Relaxed structures: BaYBi

Films of BaYBi were cut with (001) or (100) faces. Each has the bulk's composition, and bare surfaces. Indices refer to the conventional cell of the ordered crystal (I4/mmm). The in-plane lattice was held at the bulk's, and all atoms relaxed.

BaYBi (I4/mmm), relaxed in optB88-vdW (SIESTA):
{"group": "I4/mmm", "cell": {"a": 4.934, "c": 18.345}, "sites": [["Ba", "4e", 0, 0, 0.1739], ["Bi", "4e", 0, 0, 0.3776], ["Y", "4c", 0, 0.5, 0]]}

The (001) surface of BaYBi (I4/mmm), 9.1 Å film, relaxed in r2SCAN (VASP):
6
Lattice="4.9875 0 0 0 4.9875 0 0 0 19.3557" pbc="T T F"
Ba 2.494 2.494 6.476
Bi 0 0 7.472
Y 2.494 0 9.678
Y 0 2.494 9.678
Bi 0 0 11.883
Ba 2.494 2.494 12.879

The (001) surface of BaYBi (I4/mmm), 9.1 Å film, relaxed in PBEsol (Quantum ESPRESSO):
6
Lattice="4.8927 0 0 0 4.8927 0 0 0 19.3557" pbc="T T F"
Ba 2.446 2.446 6.517
Bi 0 0 7.485
Y 2.446 0 9.678
Y 0 2.446 9.678
Bi 0 0 11.871
Ba 2.446 2.446 12.838

The (001) surface of BaYBi (I4/mmm), 9.1 Å film, relaxed in optB88-vdW (SIESTA):
6
Lattice="4.935 0 0 0 4.935 0 0 0 19.3557" pbc="T T F"
Ba 2.467 2.467 6.57
Bi 0 0 7.402
Y 2.467 0 9.678
Y 0 2.467 9.678
Bi 0 0 11.953
Ba 2.467 2.467 12.786

The (100) surface of BaYBi (I4/mmm), 9.8 Å film, relaxed in optB88-vdW (SIESTA):
24
Lattice="18.335 0 0 0 4.935 0 0 0 20.3392" pbc="T T F"
Y 9.167 0 6.318
Ba 5.919 2.467 6.29
Ba 12.416 2.467 6.29
Y 0 0 6.527
Bi 2.165 2.467 6.641
Bi 16.17 2.467 6.641
Y 9.167 2.467 8.712
Bi 6.894 0 8.77
Bi 11.441 0 8.77
Ba 3.185 0 8.984
Ba 15.15 0 8.984
Y 0 2.467 9.16
Y 9.167 0 11.18
Ba 5.983 2.467 11.355
Ba 12.352 2.467 11.355
Y 0 0 11.627
Bi 2.274 2.467 11.569
Bi 16.061 2.467 11.569
Bi 7.002 0 13.698
Bi 11.333 0 13.698
Y 9.167 2.467 13.812
Ba 3.249 0 14.049
Ba 15.086 0 14.049
Y 0 2.467 14.021
